Relaxed structures: Bi4Si3O12

In Bi4Si3O12, one Bi atom in 8 was replaced by Zn, Hf or Hg. All runs used one cell of 38 atoms, in which the atoms and the lattice relaxed.

Bi4Si3O12 (I-43d), relaxed in r2SCAN+rVV10:
{"group": "I-43d", "cell": {"a": 10.243}, "sites": [["Bi", "16c", 0.0817, 0.4183, 0.5817], ["O", "48e", 0.0375, 0.3813, 0.1902], ["Si", "12b", 0, 0.25, 0.875]]}

Zn substituting for Bi in Bi4Si3O12 (I-43d), 1 in 8, spin-polarized, relaxed in r2SCAN:
{"group": "R3", "cell": {"a": 14.497, "c": 8.928}, "sites": [["Bi", "3a", 0, 0, 0.1649], ["Bi", "9b", 0.0543, 0.2731, 0.7698], ["Bi", "9b", 0.0546, 0.608, 0.9447], ["O", "9b", 0.0282, 0.1292, 0.3133], ["O", "9b", 0.0317, 0.8968, 0.8173], ["O", "9b", 0.048, 0.6831, 0.525], ["O", "9b", 0.0507, 0.37, 0.0218], ["O", "9b", 0.1629, 0.7542, 0.0616], ["O", "9b", 0.165, 0.4102, 0.5644], ["O", "9b", 0.1662, 0.679, 0.7599], ["O", "9b", 0.1715, 0.491, 0.2571], ["Si", "9b", 0.1641, 0.7067, 0.5836], ["Si", "9b", 0.1686, 0.4597, 0.0819], ["Zn", "3a", 0, 0, 0.7335]]}

Zn substituting for Bi in Bi4Si3O12 (I-43d), 1 in 8, spin-polarized, relaxed in PBEsol:
{"group": "R3", "cell": {"a": 14.491, "c": 8.902}, "sites": [["Bi", "3a", 0, 0, 0.6648], ["Bi", "9b", 0.0536, 0.6063, 0.445], ["Bi", "9b", 0.0556, 0.2748, 0.2702], ["O", "9b", 0.0297, 0.1303, 0.8142], ["O", "9b", 0.0323, 0.8965, 0.3155], ["O", "9b", 0.0478, 0.6837, 0.0229], ["O", "9b", 0.0507, 0.369, 0.519], ["O", "9b", 0.1616, 0.7543, 0.5618], ["O", "9b", 0.1638, 0.4086, 0.0655], ["O", "9b", 0.1675, 0.6791, 0.2606], ["O", "9b", 0.1718, 0.4892, 0.759], ["Si", "9b", 0.1641, 0.7071, 0.0832], ["Si", "9b", 0.1684, 0.459, 0.5822], ["Zn", "3a", 0, 0, 0.2374]]}

Zn substituting for Bi in Bi4Si3O12 (I-43d), 1 in 8, spin-polarized, relaxed in r2SCAN+rVV10:
{"group": "R3", "cell": {"a": 14.372, "c": 8.872}, "sites": [["Bi", "3a", 0, 0, 0.1579], ["Bi", "9b", 0.0534, 0.6053, 0.9464], ["Bi", "9b", 0.0572, 0.2739, 0.7715], ["O", "9b", 0.0289, 0.1291, 0.3108], ["O", "9b", 0.0318, 0.8985, 0.8183], ["O", "9b", 0.0475, 0.6822, 0.5243], ["O", "9b", 0.0501, 0.3701, 0.0233], ["O", "9b", 0.1625, 0.7536, 0.0632], ["O", "9b", 0.1639, 0.4091, 0.5642], ["O", "9b", 0.1666, 0.6796, 0.7614], ["O", "9b", 0.1708, 0.0115, 0.5913], ["Si", "9b", 0.1645, 0.7068, 0.5838], ["Si", "9b", 0.1692, 0.461, 0.0825], ["Zn", "3a", 0, 0, 0.7189]]}

Hf substituting for Bi in Bi4Si3O12 (I-43d), 1 in 8, spin-polarized, relaxed in r2SCAN:
{"group": "R3", "cell": {"a": 14.387, "c": 9.107}, "sites": [["Bi", "3a", 0, 0, 0.1497], ["Bi", "9b", 0.0506, 0.6042, 0.9354], ["Bi", "9b", 0.0535, 0.2776, 0.7844], ["Hf", "3a", 0, 0, 0.6847], ["O", "9b", 0.0261, 0.9014, 0.8224], ["O", "9b", 0.027, 0.1316, 0.2945], ["O", "9b", 0.0481, 0.6756, 0.5175], ["O", "9b", 0.0595, 0.3724, 0.0636], ["O", "9b", 0.1371, 0.011, 0.5796], ["O", "9b", 0.1611, 0.7433, 0.0612], ["O", "9b", 0.1621, 0.6737, 0.7557], ["O", "9b", 0.1646, 0.409, 0.5727], ["Si", "9b", 0.164, 0.7058, 0.5844], ["Si", "9b", 0.1822, 0.4721, 0.0837]]}

Hf substituting for Bi in Bi4Si3O12 (I-43d), 1 in 8, spin-polarized, relaxed in PBEsol:
{"group": "R3", "cell": {"a": 14.365, "c": 9.043}, "sites": [["Bi", "3a", 0, 0, 0.6479], ["Bi", "9b", 0.0503, 0.6031, 0.4378], ["Bi", "9b", 0.0549, 0.4439, 0.9501], ["Hf", "3a", 0, 0, 0.184], ["O", "9b", 0.0257, 0.902, 0.3224], ["O", "9b", 0.0283, 0.1327, 0.7949], ["O", "9b", 0.047, 0.6731, 0.0144], ["O", "9b", 0.0581, 0.3697, 0.5566], ["O", "9b", 0.1387, 0.0085, 0.0825], ["O", "9b", 0.1605, 0.7437, 0.566], ["O", "9b", 0.1627, 0.4048, 0.0717], ["O", "9b", 0.1642, 0.6752, 0.2577], ["Si", "9b", 0.1639, 0.7064, 0.0845], ["Si", "9b", 0.1804, 0.4707, 0.5841]]}

Hf substituting for Bi in Bi4Si3O12 (I-43d), 1 in 8, spin-polarized, relaxed in r2SCAN+rVV10:
{"group": "R3", "cell": {"a": 14.296, "c": 9.045}, "sites": [["Bi", "3a", 0, 0, 0.1459], ["Bi", "9b", 0.0491, 0.6015, 0.937], ["Bi", "9b", 0.0528, 0.4437, 0.4538], ["Hf", "3a", 0, 0, 0.6834], ["O", "9b", 0.0264, 0.9016, 0.8231], ["O", "9b", 0.0271, 0.1321, 0.2927], ["O", "9b", 0.0476, 0.6759, 0.517], ["O", "9b", 0.0587, 0.3703, 0.0606], ["O", "9b", 0.1376, 0.0097, 0.5799], ["O", "9b", 0.1603, 0.7428, 0.0617], ["O", "9b", 0.1623, 0.6746, 0.7572], ["O", "9b", 0.1631, 0.4079, 0.5725], ["Si", "9b", 0.1641, 0.7066, 0.5849], ["Si", "9b", 0.1816, 0.4715, 0.0831]]}

Hg substituting for Bi in Bi4Si3O12 (I-43d), 1 in 8, spin-polarized, relaxed in r2SCAN:
{"group": "R3", "cell": {"a": 14.5, "c": 8.931}, "sites": [["Bi", "3a", 0, 0, 0.1584], ["Bi", "9b", 0.0549, 0.2714, 0.7748], ["Bi", "9b", 0.0554, 0.6081, 0.9493], ["Hg", "3a", 0, 0, 0.6659], ["O", "9b", 0.0271, 0.127, 0.3115], ["O", "9b", 0.0384, 0.8962, 0.8259], ["O", "9b", 0.0473, 0.687, 0.5322], ["O", "9b", 0.0504, 0.3708, 0.02], ["O", "9b", 0.1633, 0.7554, 0.064], ["O", "9b", 0.1667, 0.412, 0.5614], ["O", "9b", 0.1671, 0.6839, 0.7655], ["O", "9b", 0.1707, 0.0094, 0.5873], ["Si", "9b", 0.1623, 0.7061, 0.5878], ["Si", "9b", 0.1687, 0.4602, 0.079]]}

Hg substituting for Bi in Bi4Si3O12 (I-43d), 1 in 8, spin-polarized, relaxed in PBEsol (doubtful):
{"group": "R3", "cell": {"a": 14.466, "c": 8.901}, "sites": [["Bi", "3a", 0, 0, 0.6541], ["Bi", "9b", 0.0552, 0.6072, 0.4503], ["Bi", "9b", 0.0573, 0.2739, 0.2747], ["Hg", "3a", 0, 0, 0.169], ["O", "9b", 0.029, 0.1282, 0.8093], ["O", "9b", 0.0394, 0.8982, 0.3294], ["O", "9b", 0.0474, 0.6874, 0.0297], ["O", "9b", 0.0501, 0.3708, 0.5171], ["O", "9b", 0.1626, 0.756, 0.5665], ["O", "9b", 0.1646, 0.4094, 0.0598], ["O", "9b", 0.1683, 0.0075, 0.0877], ["O", "9b", 0.1695, 0.6878, 0.2678], ["Si", "9b", 0.1632, 0.7073, 0.0877], ["Si", "9b", 0.1684, 0.4608, 0.5789]]}

Hg substituting for Bi in Bi4Si3O12 (I-43d), 1 in 8, spin-polarized, relaxed in r2SCAN+rVV10:
{"group": "R3", "cell": {"a": 14.405, "c": 8.876}, "sites": [["Bi", "3a", 0, 0, 0.6538], ["Bi", "9b", 0.0542, 0.6057, 0.4507], ["Bi", "9b", 0.0578, 0.2734, 0.2756], ["Hg", "3a", 0, 0, 0.1611], ["O", "9b", 0.0275, 0.127, 0.8102], ["O", "9b", 0.0382, 0.897, 0.3267], ["O", "9b", 0.0472, 0.6875, 0.0321], ["O", "9b", 0.0499, 0.3703, 0.5188], ["O", "9b", 0.1625, 0.7553, 0.5646], ["O", "9b", 0.1653, 0.4112, 0.0613], ["O", "9b", 0.1677, 0.6851, 0.2671], ["O", "9b", 0.1699, 0.0083, 0.0876], ["Si", "9b", 0.1628, 0.7068, 0.0882], ["Si", "9b", 0.1687, 0.4603, 0.5788]]}
